Computed properties of Cd5Cu (P-3m1)

This crystal was modelled from Ag5Cu (P-3m1) by replacing Ag by Cd.

Method
The DFT code relaxed the cell in r2SCAN, with the DFT code's soft PAW datasets, plane waves to 500 eV, Gaussian smearing of 0.1 eV. A copy was also relaxed with the hybrid HSE06.

Computing times, on virtual CPUs of a shared AMD EPYC server
Method | k-points | One run
r2SCAN | 14×14×3 | 42 s on 1 CPU
r2SCAN+SOC | 14×14×3 | 44 s on 2 CPUs
HSE06 | 11×11×3 | 24 s on 8 CPUs
One run is the wall time to compute the 6-atom cell from scratch, at fixed geometry with those k-points, plus any analysis of its bands, orbitals and charges, which differs between methods.

A machine-learned potential finds that this structure, once disturbed, distorts and gains at least 33 meV per atom. The plasma energy is the unscreened one, from the bands' slopes on the Fermi surface, which was sampled on a fine grid of its own, and not on the k-mesh. It is not the plasmon's energy, which is shifted by transitions between bands. Among metals that have been measured, Drude fits to optical data mostly come within 10% of such values for simple and noble metals. They are up to about 40% lower for transition metals and their compounds, and lower still for strongly correlated ones. The mean over directions is a root mean square. The product ρλ of resistivity and mean free path follows from the Fermi surface alone, which was sampled on a fine grid of its own, and not on the k-mesh. It assumes one mean free path λ for all electrons, and gives neither ρ nor λ by itself. The smaller it is, the less resistivity a thin film's or wire's surfaces add. As a guide to real films it is rough: among metals that have been measured, fits to resistivity against thickness match it for some, and are larger for most, at times tenfold. The mean over directions is a harmonic one, and can be far from the value in any one direction: here the values in the basal plane and along c differ by a factor of up to 1.6. HSE06 tends to make a metal's bands too wide and its moments too large, so a GGA is often nearer to measurement.

Structure
Trigonal, P-3m1 (No. 164), with a = 3.105 Å, c = 14.223 Å
Cu 1a (0, 0, 0)
Cd 1b (0, 0, 1/2), 2d (1/3, 2/3, 0.1434), 2d (2/3, 1/3, 0.3215)

Properties
Property | Method and value
Formation energy (eV/atom) | r2SCAN gives 0.082, HSE06 gives 0.044
Volume per atom (Å³) | r2SCAN gives 19.79, HSE06 gives 20.31
Drude plasma energy (mean over directions), in eV | r2SCAN gives 8.60
Resistivity times mean free path, ρλ (mean over directions), in 10⁻¹⁶ Ω m² | r2SCAN gives 9.28

It has no band gap in r2SCAN, and the states at the Fermi level are mainly Cd p and Cd s. It has none in HSE06 either.

Stability
At 0 K, PBEsol in a DFT program finds almost no stiffness against one strain, though HSE06 finds no imaginary vibration at the zone centre. In r2SCAN it is unstable against its elements.